Computed properties of MnRh6In5 (Cmmm)

The starting structure is a calculated one from the Alexandria database (agm006114586).

Method
VASP relaxed the cell in r2SCAN, with PBE PAW potentials (Mn_pv, Rh_pv, In_d), a 500 eV cutoff, Gaussian smearing of 0.1 eV. That geometry also served for BEEF-vdW (VASP). A copy was also relaxed with PBEsol (VASP) and the machine-learned potential PET-OMat-S.

Computing times, on virtual CPUs of a shared Intel Xeon server
Method | k-points | One run
r2SCAN (VASP) | 8×8×5 | not given
r2SCAN (GPAW) | 8×8×5 | 20 min on 8 CPUs
PBEsol (VASP) | 8×8×5 | not given
BEEF-vdW (VASP) | 8×8×5 | not given
PET-OMat-S | n/a | under 1 s on 1 CPU
PBEsol+DMFT (w2dynamics) | 8×6×8 | not given
One run is the wall time to compute the 12-atom cell from scratch, at fixed geometry with those k-points, plus any analysis of its bands, orbitals and charges, which differs between methods. DMFT's k-points and times are for primitive cells, which can have fewer atoms, and one run covers its bands and all the iterations of its loop.

The formation energy's elemental references include antiferromagnetic fcc Mn. BEEF-vdW is a GGA with nonlocal correlation for dispersion forces, fitted with surface chemistry in mind. The density of states is a broadened average over interpolated bands, and can be 20% or more from the value at the Fermi level itself. The spins were started parallel, and another order may lie lower.

Structure
The crystal is orthorhombic (Cmmm). Its primitive cell in extended XYZ format, in Å:
12
Lattice="2.2501 -6.7566 0 2.2501 6.7566 0 0 0 6.3715" pbc="T T T"
Mn 0 0 0
Rh 2.25 0 1.589
Rh 2.25 0 4.782
Rh 2.25 -4.511 1.578
Rh 2.25 4.511 4.794
Rh 2.25 4.511 1.578
Rh 2.25 -4.511 4.794
In 0 0 3.186
In 2.25 -2.203 0
In 2.25 2.203 0
In 2.25 -2.255 3.186
In 2.25 2.255 3.186

Properties
Property | r2SCAN | PBEsol | PET-OMat-S | BEEF-vdW
Formation energy (eV/atom) | −0.525 | −0.388 | −0.386 | n/a
Spin moment per atom (μB) | 0.40 | 0.38 | n/a | 0.38
Volume per atom (Å³) | 16.14 | 15.79 | 16.50 | n/a
Bulk modulus (GPa) | n/a | n/a | 149 | n/a
Density of states within 0.4 eV of E_F (states/eV per atom) | 0.34 | 0.40 | n/a | 0.39

It has no band gap in r2SCAN, and the states at the Fermi level are mainly Rh d. Dynamical mean-field theory (PBEsol+DMFT in w2dynamics; U = 6 eV and J = 0.76 eV on Mn d; U = 4.5 eV and J = 0.67 eV on Rh d) describes the paramagnet at 600 K. Such results depend on U and J. The paramagnet is a metal whose carriers scatter off the localised d electrons of Mn, so no mass enhancement is given. It has unscreened d moments of up to 4.1 μB.

Stability
At 0 K, PET-OMat-S finds no imaginary vibration in a supercell of 24 atoms.